Crystal record: Zn2In2GaGe (P1)

This crystal was derived from ZnInGa (C2/m) by replacing 50% of the Ga by Ge in an ordered pattern.

Our DFT code relaxed the cell in r2SCAN, with our DFT code's soft PAW datasets, plane waves to 500 eV, Gaussian smearing of 0.1 eV. A copy was also relaxed with the hybrid HSE06 (our DFT code) and PBEsol (our DFT code).

Computing times, on virtual CPUs of a shared Intel Xeon server
Method | k-points | One run
r2SCAN (our DFT code) | 10×7×6 | 4.3 min on 2 CPUs
r2SCAN (VASP) | 10×7×6 | not given
PBEsol (our DFT code) | 10×7×6 | 3.3 min on 1 CPU
MS-B86bl (VASP) | 10×7×6 | not given
r2SCAN (our DFT code, second run) | 10×7×6 | 4.1 min on 1 CPU
HISS+SOC (our DFT code) | 8×6×5 | 16 min on 12 CPUs
HSE06 (our DFT code) | 8×6×5 | 3.2 min on 6 CPUs
One run is the wall time to compute the 6-atom cell from scratch, at fixed geometry with those k-points, plus any analysis of its bands, orbitals and charges, which differs between methods.

HSE06 tends to make a metal's bands too wide and its moments too large, so a GGA is often nearer to measurement. The density of states is a broadened average over interpolated bands, and can be 20% or more from the value at the Fermi level itself. The k-mesh alone can make changes of about 3% in the density of states, so its trend here is hardly resolved. A review of the runs doubts the density of states and volume per atom from HSE06 (our DFT code), as this method may have relaxed the cell to another structure than the given one.

{"space_group": "P1 (No. 1)", "abc_angstrom": [4.062, 5.277, 6.296], "angles": [78.79, 71.4, 69.66], "sites": [["Zn", "1a", 0.1345, 0.8972, 0.8161], ["Zn", "1a", 0.8544, 0.1162, 0.1913], ["Ge", "1a", 0.1736, 0.2244, 0.4458], ["Ga", "1a", 0.8407, 0.7496, 0.5566], ["In", "1a", 0.424, 0.3241, 0.8356], ["In", "1a", 0.5728, 0.6886, 0.1547]]}

At 0 K, PBEsol finds no imaginary vibration at the zone centre. The machine-learned potential PET-MAD-S 1.6 relaxes the crystal into a higher symmetry, or very nearly so. In r2SCAN it is unstable against its elements.

Method | Formation energy (eV/atom) | Volume per atom (Å³) | Density of states at E_F (states/eV per atom) | Highest phonon at Γ (cm⁻¹)
r2SCAN | 0.106 | 19.90 | 0.31 | n/a
HSE06 | 0.098 | 20.44 | 0.31 | n/a
PBEsol | 0.062 | 19.49 | 0.33 | 186

It has no band gap in r2SCAN. It has none in HISS+SOC or HSE06 either.